Relaxed structures: CdTe

In CdTe, a fraction x of the Cd atoms was replaced by Zn. Every composition used one cell of 8 atoms with 4 of these sites, and the atoms and the lattice relaxed.

ZnCd3Te4 (P-43m), relaxed in PBE (GPAW):
{"group": "P-43m", "cell": {"a": 6.487}, "sites": [["Cd", "3c", 0, 0.5, 0.5], ["Te", "4e", 0.2399, 0.2399, 0.2399], ["Zn", "1a", 0, 0, 0]]}

Zn3CdTe4 (P-43m), relaxed in PBE (GPAW):
{"group": "P-43m", "cell": {"a": 6.274}, "sites": [["Cd", "1b", 0.5, 0.5, 0.5], ["Te", "4e", 0.2407, 0.2407, 0.7593], ["Zn", "3d", 0, 0, 0.5]]}
